Relaxed structures: SnSiGe2

The amount of C in SnSiGe2 was varied, by putting it in place of one Ge atom (next to 1 Si and 3 Sn) in cells of 32 and 8 atoms. In each cell the atoms and the lattice relaxed.

SnSiGe2 (R3m), relaxed in PBEsol (VASP):
{"group": "R3m", "cell": {"a": 4.118, "c": 40.491}, "sites": [["Ge", "3a", 0, 0, 0.1938], ["Ge", "3a", 0, 0, 0.438], ["Ge", "3a", 0, 0, 0.6814], ["Ge", "3a", 0, 0, 0.9374], ["Si", "3a", 0, 0, 0.2528], ["Si", "3a", 0, 0, 0.9969], ["Sn", "3a", 0, 0, 0.5027], ["Sn", "3a", 0, 0, 0.7468]]}

C substituting for Ge (next to 1 Si and 3 Sn) in SnSiGe2 (R3m), 6.25% C, relaxed in PBEsol (VASP):
{"group": "R3m", "cell": {"a": 8.14, "c": 39.926}, "sites": [["C", "3a", 0, 0, 0.805], ["Ge", "3a", 0, 0, 0.0633], ["Ge", "3a", 0, 0, 0.3184], ["Ge", "3a", 0, 0, 0.5623], ["Ge", "9b", 0.0013, 0.5007, 0.8064], ["Ge", "9b", 0.0082, 0.5041, 0.5594], ["Ge", "9b", 0.1668, 0.3336, 0.6524], ["Ge", "9b", 0.1704, 0.3407, 0.3981], ["Si", "3a", 0, 0, 0.0036], ["Si", "3a", 0, 0, 0.7566], ["Si", "9b", 0.1678, 0.3355, 0.0806], ["Si", "9b", 0.1684, 0.3368, 0.3376], ["Sn", "3a", 0, 0, 0.2496], ["Sn", "3a", 0, 0, 0.4974], ["Sn", "9b", 0.0358, 0.5179, 0.4934], ["Sn", "9b", 0.1674, 0.3348, 0.5868]]}

C substituting for Ge (next to 1 Si and 3 Sn) in SnSiGe2 (R3m), 25% C, relaxed in PBEsol (VASP):
8
Lattice="1.9541 3.3845 0 -1.9541 3.3845 0 0 -2.2564 12.9733" pbc="T T T"
Ge 0 4.513 0.537
Sn 0 4.513 3.168
Ge 0 2.256 4.338
Sn 0 2.256 6.973
C 0 0 7.597
Si 0 0 9.493
Ge 0 4.513 10.319
Si 0 4.513 12.713
